Relaxed structures: In8Te2Se3S3

One point defect at a time was put into In8Te2Se3S3: S vacancy (site 2 of 3); In vacancy (site 4 of 8); In-on-Te antisite (site 2 of 2). The perfect cell has 32 atoms. Its lattice was held, and the atoms relaxed.

In8Te2Se3S3 (Pm), relaxed in r2SCAN+D3(BJ):
{"group": "Pm", "cell": {"a": 6.972, "b": 4.045, "c": 17.171, "beta": 90.67}, "sites": [["In", "1a", 0.3357, 0, 0.0812], ["In", "1a", 0.3392, 0, 0.9195], ["In", "1a", 0.9914, 0, 0.4215], ["In", "1a", 0.998, 0, 0.5845], ["In", "1b", 0.5098, 0.5, 0.5835], ["In", "1b", 0.5104, 0.5, 0.4218], ["In", "1b", 0.8192, 0.5, 0.9176], ["In", "1b", 0.8279, 0.5, 0.0801], ["S", "1a", 0.6606, 0, 0.8537], ["S", "1b", 0.8333, 0.5, 0.3573], ["S", "1b", 0.8391, 0.5, 0.6488], ["Se", "1a", 0.3406, 0, 0.6553], ["Se", "1a", 0.6704, 0, 0.156], ["Se", "1b", 0.1657, 0.5, 0.1522], ["Te", "1a", 0.3313, 0, 0.3349], ["Te", "1b", 0.1605, 0.5, 0.8322]]}

In8Te2Se3S3 (Pm), relaxed in rVV10:
{"group": "Pm", "cell": {"a": 7.12, "b": 4.128, "c": 16.997, "beta": 90.71}, "sites": [["In", "1a", 0.3356, 0, 0.0832], ["In", "1a", 0.3395, 0, 0.9171], ["In", "1a", 0.9915, 0, 0.4192], ["In", "1a", 0.9982, 0, 0.5869], ["In", "1b", 0.5115, 0.5, 0.5858], ["In", "1b", 0.5123, 0.5, 0.4196], ["In", "1b", 0.8177, 0.5, 0.915], ["In", "1b", 0.8264, 0.5, 0.0823], ["S", "1a", 0.6597, 0, 0.849], ["S", "1b", 0.8339, 0.5, 0.3529], ["S", "1b", 0.8397, 0.5, 0.6532], ["Se", "1a", 0.3417, 0, 0.6596], ["Se", "1a", 0.6699, 0, 0.161], ["Se", "1b", 0.1646, 0.5, 0.1562], ["Te", "1a", 0.3319, 0, 0.3311], ["Te", "1b", 0.1594, 0.5, 0.828]]}

A neutral S vacancy (site 2 of 3) in In8Te2Se3S3 (Pm), 32-atom cell, relaxed in r2SCAN+D3(BJ):
31
Lattice="-6.972 4.0447 0.0404 6.972 4.0447 -0.0404 0.1006 -4.0447 -17.1703" pbc="T T T"
In 1.406 -2.022 -15.758
In 4.769 0.011 -15.782
In -2.203 -0.011 -15.741
In 1.401 2.022 -15.748
S 2.508 0 -14.66
S -4.464 0 -14.62
Te -0.982 2.022 -14.258
Te -0.954 -2.022 -14.225
Se -2.369 0.053 -11.204
Se -2.369 3.992 -11.204
S 1.135 2.022 -11.13
In -4.005 2.022 -10.149
In 3.461 2.022 -10.083
In 0.054 -0.034 -10.036
In 0.054 4.079 -10.036
In -3.565 2.022 -7.346
In 3.449 2.022 -7.311
In 0.095 -0.04 -7.195
In 0.095 4.085 -7.195
S 1.189 2.022 -6.177
S -5.769 2.022 -6.035
Te -2.324 0.021 -5.78
Te -2.324 4.023 -5.78
Se 2.373 4.047 -2.666
Se -1.088 2.022 -2.606
Se -4.599 4.042 -2.626
Se -1.098 6.067 -2.588
In 1.255 2.022 -1.376
In -2.272 4.036 -1.356
In 4.7 4.054 -1.397
In 1.252 6.067 -1.369

A neutral S vacancy (site 2 of 3) in In8Te2Se3S3 (Pm), 32-atom cell, relaxed in rVV10:
31
Lattice="-7.12 4.1277 0.0426 7.12 4.1277 -0.0426 0.1092 -4.1277 -16.997" pbc="T T T"
In 1.455 -2.064 -15.562
In 4.877 0.013 -15.583
In -2.243 -0.013 -15.54
In 1.447 2.064 -15.549
S -4.544 0 -14.395
S 2.576 0 -14.437
Te -0.953 -2.064 -14.004
Te -0.99 2.064 -14.044
Se -2.432 0.05 -11.181
Se -2.432 4.077 -11.181
S 1.153 2.064 -11.072
In -4.203 2.064 -10.198
In 3.534 2.064 -10.022
In -0.002 0.017 -9.93
In -0.002 4.11 -9.93
In -3.602 2.064 -7.34
In 3.553 2.064 -7.199
In 0.114 -0.049 -7.027
In 0.114 4.177 -7.027
S 1.246 2.064 -6.039
S -5.837 2.064 -5.905
Te -2.372 0.04 -5.648
Te -2.372 4.088 -5.648
Se -1.102 2.064 -2.651
Se -4.691 4.124 -2.688
Se 2.429 4.131 -2.73
Se -1.117 6.192 -2.637
In 1.295 2.064 -1.406
In -2.319 4.118 -1.378
In 4.801 4.137 -1.421
In 1.285 6.192 -1.399

A neutral In vacancy (site 4 of 8) in In8Te2Se3S3 (Pm), 32-atom cell, relaxed in r2SCAN+D3(BJ):
31
Lattice="-6.972 4.0447 0.0404 6.972 4.0447 -0.0404 0.1006 -4.0447 -17.1703" pbc="T T T"
In -2.011 0.008 -15.758
In 4.961 -0.008 -15.798
Te 0.097 -2.022 -15.595
In 1.702 2.022 -15.501
S -4.129 -0.055 -14.568
S 2.843 0.055 -14.609
Te -0.802 2.022 -14.217
Se -2.362 -0.013 -11.29
Se 4.61 0.013 -11.33
S 1.095 -2.022 -11.173
S 1.117 2.022 -11.117
In -3.562 2.022 -10.076
In 3.427 2.022 -10.071
In -0.012 -0.009 -10.04
In -0.012 4.054 -10.04
In -3.594 2.022 -7.278
In 3.374 2.022 -7.288
In 0.008 -0.004 -7.238
In 0.008 4.049 -7.238
S 1.115 2.022 -6.163
S -5.842 2.022 -6.123
Te 4.59 4.048 -5.788
Te -2.382 4.041 -5.747
Se -1.462 2.022 -2.607
Se -1.171 6.067 -2.603
Se 2.059 3.952 -2.401
Se -4.913 4.137 -2.361
In 4.497 3.949 -1.382
In -2.475 4.14 -1.342
In 0.748 2.022 -1.173
In 1.052 6.067 -1.104

A neutral In vacancy (site 4 of 8) in In8Te2Se3S3 (Pm), 32-atom cell, relaxed in rVV10:
31
Lattice="-7.12 4.1277 0.0426 7.12 4.1277 -0.0426 0.1092 -4.1277 -16.997" pbc="T T T"
In -2.051 -0.021 -15.552
In 5.069 0.021 -15.595
Te 0.13 -2.064 -15.361
In 1.744 2.064 -15.274
S 2.896 0.046 -14.39
S -4.224 -0.046 -14.347
Te -0.829 2.064 -14.012
Se -2.402 -0.017 -11.261
Se 4.718 0.017 -11.304
S 1.126 -2.064 -11.142
S 1.149 2.064 -11.067
In -0.003 -0.013 -9.976
In -3.634 2.064 -10.026
In 3.505 2.064 -10.015
In -0.003 4.141 -9.976
In -3.661 2.064 -7.174
In 3.45 2.064 -7.181
In 0.026 -0.005 -7.118
In 0.026 4.133 -7.118
S -5.948 2.064 -5.985
S 1.152 2.064 -6.024
Te 4.695 4.131 -5.662
Te -2.425 4.125 -5.62
Se -1.494 2.064 -2.644
Se -1.207 6.192 -2.633
Se 2.089 4.036 -2.466
Se -5.031 4.219 -2.424
In 4.568 4.032 -1.398
In -2.552 4.223 -1.356
In 0.768 2.064 -1.189
In 1.076 6.192 -1.112

A neutral In-on-Te antisite (site 2 of 2) in In8Te2Se3S3 (Pm), 32-atom cell, spin-polarized, relaxed in r2SCAN+D3(BJ):
32
Lattice="-6.972 4.0447 0.0404 6.972 4.0447 -0.0404 0.1006 -4.0447 -17.1703" pbc="T T T"
In 1.153 -2.018 -15.767
In -2.46 0 -15.774
In 4.514 0 -15.769
In 1.153 2.018 -15.767
S -4.717 0 -14.658
S 2.251 0 -14.674
Te -1.221 -2.01 -14.267
Te -1.221 2.01 -14.267
S 1.209 2.06 -11.266
S -5.763 1.985 -11.225
Se -2.327 4.045 -11.21
Se -2.398 0 -11.12
In 0.061 0 -10.25
In 0.09 4.045 -10.125
In 3.405 1.94 -9.887
In -3.567 2.104 -9.847
In 1.488 0 -7.838
In 0.1 4.045 -7.317
In -3.305 1.542 -6.998
In 3.667 2.503 -7.038
S 1.206 1.998 -6.188
S -5.766 2.046 -6.148
Te -2.305 4.045 -5.851
In -0.814 0 -5.18
Se -4.858 4.045 -2.685
Se 2.152 4.045 -2.725
Se -1.337 2.006 -2.608
Se -1.337 6.083 -2.608
In 1.034 2.031 -1.395
In -2.541 4.045 -1.393
In 4.438 4.045 -1.374
In 1.034 6.058 -1.395

A neutral In-on-Te antisite (site 2 of 2) in In8Te2Se3S3 (Pm), 32-atom cell, spin-polarized, relaxed in rVV10:
32
Lattice="-7.12 4.1277 0.0426 7.12 4.1277 -0.0426 0.1092 -4.1277 -16.997" pbc="T T T"
In 1.186 -2.058 -15.561
In -2.523 0 -15.551
In 4.596 0 -15.558
In 1.186 2.058 -15.561
S -4.821 0 -14.419
S 2.296 0 -14.436
Te -1.242 -2.054 -14.045
Te -1.242 2.054 -14.045
Se 4.74 0 -11.23
S -5.876 2.021 -11.191
S 1.244 2.107 -11.234
Se -2.445 0 -11.106
In 0.07 0 -10.227
In 0.086 4.128 -10.079
In 3.49 1.99 -9.826
In -3.63 2.138 -9.783
In 1.537 0 -7.761
In 0.1 4.128 -7.22
In -3.354 1.574 -6.862
In 3.766 2.554 -6.905
S 1.247 2.058 -6.078
S -5.873 2.07 -6.036
Te -2.34 4.128 -5.7
In -0.767 0 -5.072
Se 2.188 4.128 -2.796
Se -4.977 4.128 -2.745
Se -1.38 2.052 -2.625
Se -1.38 6.204 -2.625
In 1.06 2.078 -1.417
In -2.625 4.128 -1.393
In 4.504 4.128 -1.382
In 1.06 6.178 -1.417
